Crystal record: Mg2ZnCdS3Se (P4/mmm)

Mg2ZnCdS3Se was derived from Pb2Cd2S3Se (P4/mmm; itself made from PbS by substitution) by replacing Pb by Mg, then replacing 50% of the Cd by Zn in an ordered pattern.

How was it computed?
We optimised the atoms and lattice with plane-wave PBEsol in VASP, keeping the symmetry. We then ran the hybrid HSEsol (VASP) on the result. For comparison we relaxed it with the machine-learned potential PET-OMat-S.

Computing times, on virtual CPUs of a shared Intel Xeon server
Method | k-points | One run
PBEsol (VASP) | 7×7×6 | not given
rMS-RPBEl (VASP) | 7×7×6 | not given
r2SCAN (GPAW) | 7×7×6 | 2.1 min on 6 CPUs
HSEsol (VASP) | 6×6×6 | not given
HSE06 (VASP) | 6×6×6 | not given
PET-OMat-S | n/a | under 1 s on 1 CPU
One run is the wall time to compute the 8-atom cell from scratch, at fixed geometry with those k-points, plus any analysis of its bands, orbitals and charges, which differs between methods. HSEsol (VASP) takes its exact exchange from every second k-point along each axis. HSE06 (VASP) takes its exact exchange from every second k-point along each axis.

A machine-learned potential finds that this structure, once disturbed, distorts and gains at least 133 meV per atom. The formation energy's elemental references include the S8 molecule. HSEsol tends to make a metal's bands too wide and its moments too large, so a GGA is often nearer to measurement. HSEsol is HSE06's screened hybrid on PBEsol in place of PBE. The density of states is a broadened average over interpolated bands, and can be 20% or more from the value at the Fermi level itself.

Where are the atoms?
The crystal is tetragonal (P4/mmm). Its primitive cell in extended XYZ format, in Å:
8
Lattice="5.2813 0 0 0 5.2813 0 0 0 5.2938" pbc="T T T"
S 2.641 0 2.647
S 2.641 2.641 0
S 0 2.641 2.647
Se 0 0 0
Zn 2.641 2.641 2.647
Cd 0 0 2.647
Mg 0 2.641 0
Mg 2.641 0 0

What is known of its stability?
At 0 K, PBEsol finds it unstable, with imaginary vibration at the zone centre (down to 63i cm⁻¹).

What does the calculation predict?
Property | Method and value
Formation energy (eV/atom) | PBEsol gives −0.914, PET-OMat-S gives −0.881
Volume per atom (Å³) | PBEsol gives 18.46, PET-OMat-S gives 19.29
Bulk modulus (GPa) | PBEsol gives 81, PET-OMat-S gives 73
Density of states within 0.4 eV of E_F (states/eV per atom) | PBEsol gives 0.09, HSEsol gives 0.03
Shear modulus (GPa) | PBEsol gives 45, PET-OMat-S gives 39
Debye temperature from elasticity (K) | PBEsol gives 396, PET-OMat-S gives 373

It has no band gap in PBEsol, and the states at the Fermi level are mainly S p and Se p. It has none in HSEsol either.